Relaxed structures from a DFT study of interstitial Ta in BN (F-43m)

They can include metastable forms and reference structures, such as a clean host or a free molecule. Learned potentials proposed many of the starting structures, and made any amorphous part.

A periodic cell (B140N140Ta, charge +4, net moment 1 μB), relaxed in r2SCAN with forces of up to 0.13 eV/Å left:
281
Lattice="0 -10.829 -7.2194 10.829 7.2194 0 7.2194 0 10.829" pbc="T T T"
N 0.908 -9.932 -6.318
N 2.713 -8.125 -6.321
N 9.933 -4.521 -6.321
B 3.619 -9.015 -5.417
B 1.812 -7.227 -5.425
B 5.412 -7.215 -5.416
B 7.206 -5.406 -5.407
B 9.017 -3.603 -5.402
B 10.834 -1.811 -5.417
N 2.716 -9.918 -4.508
N 0.906 -8.135 -4.523
N 4.517 -8.119 -4.512
N 2.716 -6.324 -4.524
N 6.316 -6.313 -4.51
N 4.527 -4.511 -4.526
N 8.121 -4.512 -4.51
N 6.322 -2.707 -4.513
N 9.926 -2.708 -4.509
B 1.808 -9.024 -3.614
B 3.617 -7.22 -3.621
B 7.19 -7.213 -3.583
B 1.822 -5.428 -3.644
B 5.422 -5.41 -3.619
B 9.003 -5.395 -3.586
B 3.641 -3.609 -3.64
B 7.219 -3.606 -3.606
B 10.824 -3.581 -3.581
B 5.425 -1.805 -3.61
B 9.021 -1.81 -3.609
B 10.83 -0.027 -3.636
N 2.757 -4.517 -2.755
N 2.713 -8.129 -2.713
N 6.305 -8.116 -2.694
N 4.526 -6.318 -2.714
N 8.116 -6.311 -2.697
N 6.319 -4.51 -2.707
N 9.921 -4.506 -2.698
N 4.523 -2.705 -2.712
N 8.121 -2.708 -2.707
N 11.73 -2.694 -2.693
N 6.321 -0.903 -2.709
N 9.924 -0.908 -2.709
N 8.123 0.899 -2.708
N 11.737 0.863 -2.749
B 1.881 -3.623 -1.893
B 10.835 1.74 -1.882
B 3.612 -9.028 -1.806
B 5.418 -7.218 -1.801
B 9.009 -7.206 -1.784
B 3.649 -5.418 -1.843
B 7.22 -5.407 -1.798
B 10.814 -5.4 -1.786
B 5.433 -3.6 -1.818
B 9.016 -3.607 -1.799
B 12.629 -3.601 -1.795
B 3.635 -1.787 -1.825
B 7.219 -1.807 -1.81
B 10.817 -1.813 -1.809
B 5.419 0.003 -1.811
B 9.007 -0.018 -1.821
B 12.639 -0.032 -1.841
B 7.206 1.796 -1.814
N 11.898 2.555 -1.088
N 9.704 4.701 -1.133
N 4.518 -8.126 -0.896
N 8.121 -8.118 -0.898
N 2.756 -6.362 -0.925
N 6.319 -6.313 -0.898
N 9.923 -6.313 -0.898
N 4.517 -4.512 -0.9
N 8.12 -4.509 -0.898
N 11.724 -4.508 -0.901
N 2.722 -2.712 -0.898
N 6.319 -2.707 -0.904
N 9.921 -2.706 -0.9
N 13.532 -2.703 -0.9
N 0.902 -0.911 -0.9
N 4.521 -0.899 -0.906
N 8.118 -0.908 -0.904
N 11.729 -0.898 -0.898
N 6.315 0.9 -0.906
N 9.931 0.896 -0.897
N 8.116 2.708 -0.907
B 12.69 1.737 -0.177
B 3.685 -3.552 -0.058
B 10.766 -0.069 -0.058
B 5.422 -9.024 0
B 3.639 -7.246 -0.005
B 7.225 -7.217 0.007
B 5.445 -5.41 -0.006
B 9.021 -5.412 0.008
B 12.62 -5.411 0
B 7.225 -3.608 -0.001
B 10.818 -3.614 0.002
B 14.432 -3.607 -0.001
B 5.428 -1.797 -0.01
B 9.008 -1.82 -0.007
B 12.626 -1.828 -0.006
B 1.892 -1.72 0.008
B 3.641 0.031 -0.004
B 7.195 -0.02 -0.005
B 8.948 1.743 0.004
B 5.417 1.812 -0.004
B 7.201 3.611 -0.003
Ta 10.801 3.725 -0.022
B 8.937 5.488 -0.022
N 6.322 -8.124 0.908
N 4.535 -6.324 0.905
N 8.123 -6.317 0.906
N 11.729 -6.315 0.902
N 2.695 -4.54 0.942
N 6.323 -4.511 0.905
N 9.924 -4.512 0.904
N 13.522 -4.504 0.895
N 4.515 -2.71 0.906
N 8.12 -2.708 0.905
N 11.724 -2.708 0.901
N 15.337 -2.699 0.901
N 2.759 -0.858 0.909
N 6.308 -0.912 0.903
N 9.923 -0.902 0.904
N 13.54 -0.918 0.903
N 4.528 0.915 0.902
N 8.081 0.866 0.907
N 11.756 0.926 0.931
N 6.318 2.71 0.903
N 8.116 4.511 0.901
N 9.743 2.555 1.072
N 11.935 4.7 1.108
B 7.231 -9.024 1.807
B 5.447 -7.233 1.816
B 9.029 -7.218 1.808
B 3.771 -5.423 1.817
B 7.233 -5.417 1.809
B 10.826 -5.416 1.807
B 5.445 -3.603 1.806
B 9.023 -3.616 1.806
B 12.623 -3.614 1.805
B 16.235 -3.588 1.793
B 3.654 -1.768 1.816
B 7.215 -1.812 1.806
B 10.814 -1.832 1.803
B 14.446 -1.825 1.814
B 12.637 -0.156 1.815
B 1.821 0.032 1.816
B 5.42 0.008 1.807
B 8.985 -0.033 1.812
B 7.189 1.798 1.817
B 12.632 1.804 1.805
B 10.651 1.735 1.865
B 8.936 3.598 1.879
B 12.728 3.777 1.9
B 10.839 5.501 1.89
N 6.319 -9.929 2.707
N 8.127 -8.125 2.709
N 6.327 -6.323 2.713
N 9.929 -6.317 2.708
N 4.537 -4.513 2.721
N 8.124 -4.514 2.709
N 11.73 -4.512 2.707
N 15.294 -4.468 2.698
N 6.32 -2.71 2.711
N 9.924 -2.71 2.708
N 13.526 -2.699 2.709
N 4.527 -0.894 2.716
N 8.113 -0.914 2.714
N 11.725 -0.919 2.716
N 15.342 -0.904 2.713
N 6.311 0.901 2.716
N 13.51 0.928 2.684
N 11.768 2.679 2.697
N 9.93 4.509 2.721
N 9.901 0.856 2.76
N 8.074 2.706 2.756
N 13.603 4.537 2.777
N 11.738 6.364 2.758
B 7.225 -10.82 3.609
B 9.033 -9.021 3.606
B 7.234 -7.226 3.614
B 10.832 -7.219 3.606
B 5.448 -5.428 3.625
B 9.03 -5.418 3.609
B 12.63 -5.415 3.608
B 7.229 -3.616 3.612
B 10.83 -3.616 3.61
B 14.417 -3.593 3.612
B 5.427 -1.802 3.618
B 9.021 -1.816 3.615
B 12.635 -1.827 3.624
B 16.258 -1.817 3.621
B 3.615 0.011 3.615
B 7.212 -0.002 3.617
B 10.818 -0.029 3.643
B 5.409 1.809 3.614
B 8.985 1.803 3.649
B 14.505 -0.068 3.676
B 14.479 3.617 3.652
B 10.766 3.669 3.685
B 12.641 5.454 3.653
B 12.642 1.796 3.771
N 8.128 -6.321 4.512
N 11.735 -6.317 4.507
N 6.324 -4.519 4.517
N 9.931 -4.513 4.51
N 13.537 -4.509 4.51
N 4.528 -2.71 4.53
N 8.124 -2.711 4.514
N 11.735 -2.708 4.514
N 15.343 -2.709 4.516
N 6.319 -0.903 4.517
N 9.93 -0.911 4.522
N 13.54 -0.902 4.513
N 17.151 -0.91 4.513
N 4.511 0.906 4.515
N 8.114 0.901 4.527
N 11.73 0.894 4.536
N 15.343 0.894 4.511
N 9.925 2.708 4.518
N 13.546 2.706 4.535
N 11.727 4.513 4.513
N 13.539 6.329 4.527
B 7.229 -5.423 5.411
B 10.838 -5.417 5.403
B 5.426 -3.616 5.423
B 9.031 -3.613 5.408
B 12.641 -3.613 5.411
B 7.225 -1.805 5.413
B 10.834 -1.812 5.42
B 14.449 -1.816 5.429
B 5.414 0.007 5.411
B 9.023 -0.002 5.422
B 12.643 -0.014 5.444
B 16.258 -0.016 5.423
B 7.211 1.814 5.422
B 10.818 1.809 5.446
B 14.452 1.79 5.44
B 12.621 3.619 5.438
B 14.437 5.421 5.42
N 8.128 -4.518 6.313
N 6.319 -2.707 6.317
N 9.934 -2.709 6.313
N 8.127 -0.9 6.315
N 11.738 -0.905 6.319
N 15.344 -0.906 6.319
N 6.317 0.915 6.309
N 9.926 0.904 6.321
N 13.54 0.897 6.323
N 17.148 0.893 6.312
N 11.727 2.708 6.321
N 15.341 2.699 6.315
N 13.518 4.515 6.304
N 15.334 6.326 6.309
B 7.224 -3.614 7.2
B 9.037 -1.798 7.204
B 7.222 0.025 7.195
B 10.835 0.003 7.22
B 14.441 -0.009 7.224
B 9.026 1.811 7.226
B 12.63 1.802 7.228
B 16.24 1.79 7.209
B 10.824 3.615 7.23
B 14.408 3.608 7.194
B 16.229 5.426 7.189
N 8.126 -2.71 8.113
N 6.311 -0.856 8.072
N 9.932 -0.903 8.119
N 8.127 0.904 8.12
N 11.732 0.901 8.12
N 9.928 2.71 8.122
N 13.531 2.704 8.116
N 17.146 2.704 8.113
N 15.284 4.516 8.063
B 7.202 -1.73 8.932
B 16.153 3.621 8.93
B 9.039 0.011 9.014
B 10.832 1.81 9.022
B 12.627 3.609 9.022
B 14.406 5.425 9.007
N 9.934 0.904 9.924
N 11.734 2.708 9.923
N 13.533 4.514 9.92

A periodic cell (B64N64Ta, charge +5), relaxed in HSE06:
129
Lattice="-7.2194 0 7.2194 0 7.2194 7.2194 -7.2194 7.2194 0" pbc="T T T"
B -1.81 1.807 1.794
N -2.7 2.696 2.657
N -4.529 4.526 2.686
N -6.34 6.338 2.686
N -8.164 8.16 2.664
B -5.444 5.442 3.609
B -7.189 7.184 3.641
B -3.687 3.683 3.66
B -9.039 9.035 3.747
N -4.534 2.728 4.488
N -6.337 4.534 4.489
N -2.731 4.53 4.488
N -8.141 6.338 4.485
N -4.537 6.334 4.489
N -9.952 8.137 4.503
N -6.342 8.136 4.485
N -8.14 9.948 4.504
B -3.637 1.833 5.415
B -5.434 3.641 5.396
B -1.836 3.633 5.415
B -7.22 5.441 5.385
B -3.644 5.43 5.396
B -9.033 7.242 5.404
B -5.444 7.217 5.385
B -7.245 9.029 5.404
N -6.34 2.728 6.295
N -8.136 4.53 6.295
N -4.535 4.532 6.292
N -9.948 6.339 6.292
N -6.338 6.335 6.29
N -2.731 6.336 6.295
N -11.755 8.145 6.291
N -8.144 8.14 6.293
N -4.533 8.133 6.296
N -9.951 9.947 6.295
N -6.342 9.945 6.291
N -8.149 11.751 6.291
B -7.169 3.685 7.141
B -3.688 7.166 7.141
B -5.413 1.833 7.192
B -3.63 3.627 7.199
B -5.434 5.431 7.185
B -1.836 5.41 7.192
B -8.969 5.52 7.187
B -7.244 7.24 7.194
B -10.846 7.261 7.198
B -9.05 9.047 7.201
B -5.524 8.966 7.188
B -7.263 10.843 7.198
N -8.166 2.695 8.133
N -6.339 4.53 8.096
N -11.752 6.337 8.095
N -4.534 6.336 8.096
N -8.116 6.366 8.099
N -13.542 8.136 8.094
N -9.948 8.143 8.098
N -6.37 8.113 8.099
N -2.699 8.165 8.131
N -11.751 9.947 8.096
N -8.146 9.945 8.097
N -9.95 11.748 8.096
N -6.341 11.75 8.095
N -8.139 13.539 8.095
N -9.781 4.704 8.249
N -4.709 9.779 8.249
B -5.414 3.633 8.993
B -3.637 5.41 8.993
B -7.219 5.459 9
B -12.644 7.241 9.015
B -5.462 7.216 9
B -9.043 7.263 9.005
B -14.3 9.035 9.01
B -10.846 9.047 8.998
B -7.266 9.04 9.005
B -9.05 10.843 8.998
B -7.244 12.64 9.016
B -9.038 14.296 9.009
B -8.976 3.775 9.07
B -10.857 5.523 9.077
B -3.779 8.973 9.071
B -5.526 10.855 9.077
N -8.109 4.552 9.938
N -6.341 6.338 9.899
N -9.948 6.366 9.93
N -11.753 8.139 9.902
N -8.147 8.143 9.903
N -4.555 8.105 9.938
N -13.542 9.948 9.906
N -9.949 9.946 9.901
N -6.369 9.945 9.93
N -8.142 11.749 9.903
N -11.755 11.752 9.898
N -9.951 13.538 9.906
B -7.238 3.633 10.811
B -5.443 5.44 10.785
B -9.049 5.459 10.83
B -10.855 7.242 10.807
B -7.247 7.244 10.802
B -3.637 7.234 10.811
B -12.644 9.03 10.803
B -9.045 9.042 10.786
B -5.462 9.046 10.83
B -10.849 10.845 10.785
B -7.245 10.851 10.808
B -9.034 12.64 10.803
N -8.149 6.339 11.708
N -9.95 8.12 11.684
N -6.342 8.146 11.707
N -11.757 9.944 11.701
N -8.122 9.947 11.684
N -13.592 11.753 11.674
N -9.948 11.753 11.702
N -11.757 13.588 11.675
B -10.864 8.975 12.53
B -12.735 10.847 12.528
B -8.978 10.861 12.53
B -10.851 12.732 12.529
B -7.264 5.439 12.605
B -9.051 7.219 12.588
B -5.443 7.261 12.605
B -7.222 9.047 12.588
N -11.934 11.929 13.318
N -9.812 9.81 13.358
N -8.115 8.112 13.494
N -13.592 13.588 13.509
B -8.984 8.982 14.27
B -7.239 7.236 14.412
Ta -10.903 10.899 14.41
B -12.738 12.735 14.412

A periodic cell (B64N64Ta, charge +4, net moment 1 μB), relaxed in HSE06:
129
Lattice="-7.2194 0 7.2194 0 7.2194 7.2194 -7.2194 7.2194 0" pbc="T T T"
B -1.829 1.82 1.776
N -2.697 2.701 2.662
N -4.529 4.523 2.69
N -6.341 6.334 2.685
N -8.17 8.164 2.658
B -5.441 5.436 3.606
B -7.189 7.183 3.64
B -3.683 3.678 3.651
B -9.041 9.036 3.738
N -4.533 2.727 4.489
N -6.337 4.532 4.49
N -2.731 4.529 4.49
N -8.142 6.335 4.486
N -4.537 6.334 4.491
N -9.951 8.135 4.505
N -6.342 8.135 4.485
N -8.141 9.945 4.505
B -3.637 1.829 5.414
B -5.434 3.64 5.395
B -1.836 3.631 5.414
B -7.223 5.436 5.389
B -3.644 5.432 5.396
B -9.036 7.233 5.407
B -5.44 7.223 5.39
B -7.242 9.03 5.407
N -6.338 2.727 6.295
N -8.134 4.526 6.297
N -4.535 4.531 6.293
N -9.953 6.327 6.297
N -6.337 6.334 6.291
N -2.732 6.336 6.294
N -11.754 8.142 6.293
N -8.146 8.137 6.293
N -4.531 8.136 6.298
N -9.951 9.945 6.296
N -6.346 9.944 6.29
N -8.152 11.75 6.291
B -7.178 3.679 7.145
B -3.687 7.178 7.143
B -5.415 1.829 7.192
B -3.631 3.625 7.199
Ta -10.883 3.756 7.191
B -5.434 5.432 7.186
B -1.837 5.411 7.191
B -8.966 5.513 7.206
B -10.847 7.247 7.2
B -7.238 7.244 7.198
B -9.049 9.042 7.202
B -5.504 8.986 7.202
B -7.26 10.841 7.198
N -8.161 2.699 8.135
N -6.338 4.529 8.097
N -11.749 6.325 8.092
N -4.534 6.336 8.095
N -8.106 6.373 8.102
N -13.541 8.133 8.095
N -9.949 8.139 8.097
N -6.369 8.116 8.099
N -2.706 8.165 8.124
N -11.75 9.944 8.095
N -8.149 9.943 8.097
N -9.952 11.746 8.095
N -6.347 11.746 8.095
N -8.142 13.539 8.094
N -9.74 4.727 8.293
N -4.719 9.794 8.251
B -5.415 3.631 8.994
B -3.638 5.412 8.993
B -7.215 5.461 9.003
B -12.641 7.231 9.012
B -5.461 7.222 8.998
B -9.041 7.262 9.008
B -14.308 9.035 9.008
B -10.847 9.042 8.999
B -7.264 9.04 9.006
B -3.803 8.984 9.047
B -9.05 10.841 8.999
B -7.243 12.635 9.012
B -9.042 14.304 9.006
B -8.962 3.789 9.084
B -10.84 5.512 9.08
B -5.516 10.829 9.065
N -6.338 6.341 9.899
N -9.946 6.371 9.939
N -11.752 8.135 9.901
N -8.146 8.143 9.903
N -4.556 8.109 9.937
N -13.54 9.945 9.906
N -9.95 9.943 9.898
N -6.375 9.944 9.936
N -8.145 11.748 9.902
N -11.756 11.751 9.895
N -9.952 13.538 9.904
N -8.094 4.556 9.952
B -7.236 3.633 10.813
B -5.445 5.439 10.783
B -9.047 5.46 10.834
B -10.852 7.244 10.812
B -7.247 7.245 10.802
B -3.639 7.237 10.807
B -12.64 9.03 10.806
B -9.044 9.041 10.788
B -5.463 9.047 10.828
B -10.85 10.842 10.789
B -7.245 10.847 10.807
B -9.037 12.635 10.805
N -8.149 6.341 11.709
N -9.95 8.12 11.682
N -6.341 8.145 11.707
N -11.757 9.944 11.7
N -8.116 9.945 11.677
N -9.95 11.748 11.698
N -13.599 11.754 11.667
N -11.758 13.592 11.668
B -10.847 8.992 12.549
B -8.988 10.834 12.538
B -12.735 10.857 12.53
B -10.871 12.717 12.529
B -7.266 5.439 12.604
B -9.052 7.223 12.588
B -5.444 7.259 12.604
B -7.223 9.048 12.587
N -9.803 9.809 13.343
N -11.97 11.935 13.289
N -8.112 8.111 13.493
N -13.599 13.591 13.508
B -9.004 8.985 14.244
B -7.242 7.237 14.41
B -12.739 12.719 14.393

A periodic cell (B64N64Ta, charge +3), relaxed in HSE06:
129
Lattice="-7.2194 0 7.2194 0 7.2194 7.2194 -7.2194 7.2194 0" pbc="T T T"
B -5.415 3.645 1.819
B -7.206 5.435 1.814
B -3.6 1.903 1.865
B -8.959 7.303 1.875
N -2.708 2.762 2.747
N -4.513 4.55 2.723
N -6.312 6.349 2.707
N -8.094 8.158 2.736
B -3.608 0.032 3.638
B -5.41 1.83 3.627
B -1.807 1.839 3.637
B -7.201 3.633 3.618
B -3.613 3.625 3.618
B -8.994 5.438 3.626
B -5.448 5.426 3.597
B -7.227 7.241 3.592
N -6.377 8.238 4.42
N -4.505 2.722 4.522
N -6.301 4.538 4.527
N -2.706 4.494 4.483
N -8.093 6.348 4.524
N -4.539 6.391 4.527
N -9.913 8.143 4.524
N -8.119 9.954 4.526
B -5.233 7.707 4.928
B -5.399 0.027 5.426
B -7.197 1.832 5.416
B -8.999 3.648 5.416
B -5.408 3.602 5.422
B -3.539 5.325 5.401
B -10.81 5.445 5.427
B -7.216 5.414 5.432
B -9.01 7.24 5.429
B -10.819 9.038 5.428
B -7.236 9.078 5.435
B -9.01 10.825 5.421
N -2.476 6.141 6.072
B -5 6.678 6.071
N -4.57 8.202 6.205
N -6.307 2.721 6.325
N -8.115 4.528 6.327
N -4.493 4.481 6.35
N -9.909 6.34 6.326
N -11.717 8.142 6.326
N -8.089 8.132 6.324
N -9.904 9.936 6.328
N -6.304 9.949 6.327
N -8.06 11.706 6.315
N -6.334 6.226 6.443
B -7.193 0.032 7.215
B -8.972 1.896 7.233
B -10.822 3.648 7.228
B -7.223 3.608 7.233
B -12.618 5.444 7.227
B -9.019 5.435 7.232
B -10.812 7.243 7.225
B -12.617 9.04 7.223
B -9.001 9.038 7.231
B -5.446 9.083 7.247
B -10.809 10.81 7.234
B -7.187 10.838 7.235
B -8.897 12.566 7.199
B -5.503 5.274 7.349
B -7.221 7.227 7.262
Ta -3.432 6.934 7.417
N -8.095 2.749 8.131
N -9.921 4.536 8.134
N -11.718 6.344 8.128
N -8.118 6.33 8.147
N -13.524 8.146 8.128
N -9.903 8.143 8.126
N -6.301 8.13 8.135
N -11.713 9.939 8.135
N -8.101 9.951 8.129
N -4.508 9.957 8.125
N -9.923 11.768 8.118
N -6.307 11.762 8.129
N -8.12 13.576 8.112
N -6.365 4.438 8.183
N -2.569 8.372 8.268
N -4.755 6.1 8.38
B -7.203 1.835 9.024
B -9.021 3.642 9.042
B -10.827 5.441 9.03
B -12.619 7.242 9.014
B -9.005 7.247 9.03
B -10.791 9.056 9.013
B -7.207 9.054 9.042
B -12.63 10.818 9.049
B -8.989 10.85 9.042
B -7.237 5.418 9.063
B -5.484 7.224 9.124
B -10.855 12.563 9.159
N -8.125 4.528 9.947
N -9.917 6.342 9.938
N -8.099 8.148 9.928
N -4.503 8.14 9.937
N -11.703 8.161 9.916
N -13.531 9.96 9.924
N -9.897 9.958 9.926
N -6.304 9.954 9.935
N -8.104 11.764 9.932
N -9.927 13.575 9.929
N -6.347 6.327 9.984
N -11.724 11.696 9.995
B -7.216 3.638 10.847
B -9.007 5.429 10.829
B -7.202 7.243 10.842
B -10.746 7.296 10.781
B -12.601 9.134 10.752
B -8.974 9.068 10.814
B -10.79 10.85 10.851
B -12.63 12.648 10.873
N -8.068 6.332 11.702
N -6.304 8.146 11.741
N -9.878 8.155 11.715
N -11.694 9.965 11.725
N -8.099 9.959 11.734
N -13.518 11.741 11.748
N -9.901 11.766 11.736
N -11.719 13.558 11.744
B -8.919 7.236 12.559
B -10.739 9.109 12.581
B -14.397 12.65 12.635
B -12.612 10.863 12.651
N -8.11 8.143 13.54
N -9.91 9.962 13.536
N -11.716 11.758 13.543
N -13.521 13.56 13.542

A periodic cell (B64N64Ta, charge +2, net moment 1 μB), relaxed in HSE06:
129
Lattice="-7.2194 0 7.2194 0 7.2194 7.2194 -7.2194 7.2194 0" pbc="T T T"
B -5.409 3.645 1.819
B -7.204 5.437 1.816
B -3.595 1.899 1.858
B -8.962 7.301 1.866
N -2.706 2.758 2.747
N -4.508 4.545 2.721
N -6.308 6.348 2.71
N -8.094 8.155 2.735
B -3.606 0.03 3.635
B -5.409 1.83 3.626
B -1.802 1.836 3.635
B -7.201 3.635 3.62
B -3.607 3.625 3.619
B -8.994 5.439 3.627
B -5.429 5.433 3.603
B -7.217 7.248 3.605
N -6.374 8.24 4.416
N -4.504 2.723 4.522
N -6.3 4.541 4.527
N -2.7 4.49 4.485
N -8.094 6.345 4.526
N -4.486 6.357 4.494
N -9.913 8.142 4.525
N -8.116 9.949 4.525
B -5.167 7.728 4.919
B -5.399 0.026 5.426
B -7.2 1.832 5.417
B -9 3.647 5.418
B -5.408 3.609 5.423
B -3.555 5.349 5.38
B -10.81 5.443 5.428
B -7.219 5.415 5.435
B -9.007 7.238 5.43
B -10.818 9.039 5.427
B -7.223 9.062 5.426
B -9.007 10.825 5.418
N -2.475 6.138 6.076
B -5.069 6.729 6.073
N -4.541 8.254 6.231
N -6.307 2.722 6.324
N -8.116 4.527 6.328
N -4.496 4.49 6.348
N -9.909 6.339 6.327
N -11.716 8.142 6.326
N -8.092 8.131 6.326
N -9.904 9.937 6.328
N -6.304 9.949 6.327
N -8.059 11.704 6.316
N -6.36 6.215 6.46
B -7.196 0.032 7.216
B -8.976 1.895 7.232
B -10.817 3.646 7.227
B -7.224 3.607 7.235
B -12.617 5.442 7.229
B -9.018 5.434 7.234
B -10.811 7.242 7.227
B -12.618 9.041 7.224
B -9 9.037 7.231
B -5.432 9.085 7.241
B -10.812 10.817 7.231
B -7.186 10.836 7.233
B -8.905 12.573 7.188
B -5.507 5.277 7.346
B -7.228 7.225 7.267
Ta -3.476 6.944 7.396
N -8.095 2.747 8.13
N -9.919 4.535 8.134
N -11.717 6.342 8.127
N -13.524 8.145 8.125
N -9.903 8.143 8.125
N -6.304 8.132 8.137
N -11.713 9.94 8.132
N -8.101 9.95 8.13
N -4.504 9.962 8.13
N -9.922 11.764 8.119
N -6.305 11.76 8.13
N -8.117 13.574 8.113
N -6.365 4.436 8.183
N -8.121 6.33 8.151
N -2.57 8.367 8.262
N -4.76 6.093 8.386
B -7.201 1.835 9.026
B -9.019 3.639 9.042
B -10.821 5.441 9.031
B -12.616 7.245 9.017
B -9.007 7.244 9.034
B -10.797 9.051 9.016
B -7.207 9.052 9.042
B -12.631 10.816 9.05
B -8.992 10.85 9.041
B -7.237 5.415 9.064
B -5.486 7.221 9.12
B -10.854 12.563 9.155
N -8.123 4.526 9.947
N -9.908 6.341 9.93
N -8.1 8.148 9.931
N -4.503 8.138 9.936
N -11.706 8.159 9.905
N -13.531 9.962 9.918
N -9.898 9.956 9.928
N -6.303 9.954 9.936
N -8.104 11.763 9.932
N -9.925 13.573 9.931
N -6.349 6.328 9.986
N -11.723 11.697 9.995
B -7.213 3.632 10.844
B -9.007 5.428 10.828
B -7.205 7.241 10.844
B -10.769 7.276 10.794
B -12.616 9.114 10.77
B -8.982 9.062 10.821
B -10.796 10.848 10.854
B -12.631 12.646 10.871
N -8.068 6.332 11.704
N -6.303 8.146 11.741
N -9.879 8.152 11.718
N -11.698 9.978 11.724
N -8.099 9.959 11.734
N -13.519 11.742 11.748
N -9.9 11.767 11.737
N -11.719 13.557 11.744
B -8.928 7.233 12.563
B -10.763 9.106 12.59
B -12.61 10.86 12.647
B -14.399 12.648 12.635
N -8.109 8.143 13.54
N -9.902 9.971 13.535
N -11.716 11.759 13.544
N -13.52 13.559 13.542

A periodic cell (B64N64Ta, charge +1), relaxed in HSE06:
129
Lattice="-7.2194 0 7.2194 0 7.2194 7.2194 -7.2194 7.2194 0" pbc="T T T"
B -5.401 3.644 1.815
B -7.199 5.44 1.806
B -3.59 1.887 1.856
B -8.971 7.284 1.855
N -2.694 2.744 2.744
N -4.493 4.526 2.693
N -6.3 6.344 2.688
N -8.087 8.14 2.732
B -5.406 1.839 3.631
B -3.594 3.62 3.608
B -7.192 3.655 3.629
B -8.99 5.441 3.635
B -5.381 5.443 3.562
B -10.819 7.247 3.638
B -7.191 7.241 3.605
B -9.006 9.042 3.632
N -4.37 6.338 4.306
N -6.293 8.174 4.428
N -4.5 2.736 4.523
N -2.682 4.483 4.469
N -6.283 4.574 4.533
N -8.089 6.349 4.534
N -9.91 8.143 4.527
N -8.095 9.925 4.525
B -5.157 7.4 4.977
B -3.575 5.391 5.294
B -5.398 0.027 5.425
B -7.199 1.839 5.418
B -3.596 1.829 5.425
B -9 3.643 5.426
B -5.405 3.642 5.423
B -10.807 5.439 5.428
B -9.003 7.241 5.433
B -7.186 9.027 5.425
B -8.998 10.823 5.408
B -7.223 5.436 5.464
N -2.491 6.146 6.056
N -4.544 8.364 6.246
N -6.304 2.734 6.323
N -8.121 4.521 6.335
N -4.506 4.548 6.331
N -9.908 6.339 6.328
B -5.309 6.952 6.347
N -11.715 8.147 6.322
N -8.099 8.136 6.337
N -9.908 9.952 6.321
N -6.312 9.959 6.325
N -8.067 11.712 6.311
N -6.49 6.217 6.578
B -7.198 0.03 7.212
B -5.398 1.831 7.219
B -8.987 1.876 7.233
B -10.812 3.638 7.223
B -7.224 3.605 7.243
B -3.6 3.631 7.216
B -12.615 5.439 7.222
B -9.022 5.429 7.24
B -10.808 7.246 7.223
B -9.005 9.051 7.227
B -5.425 9.126 7.238
B -7.193 10.843 7.226
B -8.922 12.587 7.182
Ta -3.555 6.959 7.319
B -7.292 7.227 7.327
B -5.516 5.309 7.363
N -8.096 2.732 8.132
N -9.913 4.523 8.127
N -11.71 6.339 8.117
N -13.521 8.146 8.116
N -9.903 8.152 8.119
N -11.713 9.956 8.12
N -8.102 9.957 8.13
N -4.501 9.969 8.141
N -9.923 11.772 8.117
N -6.302 11.758 8.122
N -8.113 13.57 8.107
N -6.362 4.431 8.195
N -8.154 6.329 8.185
N -6.31 8.14 8.159
N -2.589 8.331 8.258
N -4.734 6.082 8.431
B -9.012 3.625 9.04
B -10.805 5.433 9.015
B -12.609 7.248 9.007
B -9.008 7.245 9.034
B -14.418 9.042 9.03
B -10.799 9.061 9.007
B -8.994 10.857 9.04
B -7.24 5.409 9.073
B -5.481 7.214 9.134
B -7.207 9.062 9.053
B -12.631 10.809 9.059
B -10.848 12.567 9.167
N -8.113 4.508 9.948
N -9.869 6.335 9.887
N -4.503 8.141 9.946
N -11.693 8.163 9.885
N -8.1 8.155 9.936
N -13.522 9.939 9.928
N -9.897 9.962 9.925
N -6.299 9.966 9.942
N -8.099 11.77 9.933
N -9.916 13.565 9.946
N -6.352 6.324 9.996
N -11.72 11.689 10.004
B -10.736 7.248 10.722
B -8.996 5.421 10.812
B -7.207 7.243 10.846
B -12.608 9.075 10.785
B -8.986 9.066 10.824
B -14.422 10.832 10.845
B -10.801 10.841 10.855
B -12.629 12.638 10.874
N -8.069 6.332 11.7
N -9.883 8.154 11.703
N -6.303 8.15 11.742
N -11.703 9.968 11.712
N -8.094 9.967 11.737
N -13.52 11.738 11.747
N -9.9 11.761 11.742
N -11.718 13.556 11.746
B -8.94 7.239 12.552
B -10.792 9.109 12.587
B -12.611 10.852 12.64
B -14.403 12.647 12.631
N -8.111 8.144 13.534
N -9.899 9.966 13.532
N -11.714 11.753 13.54
N -13.519 13.558 13.536
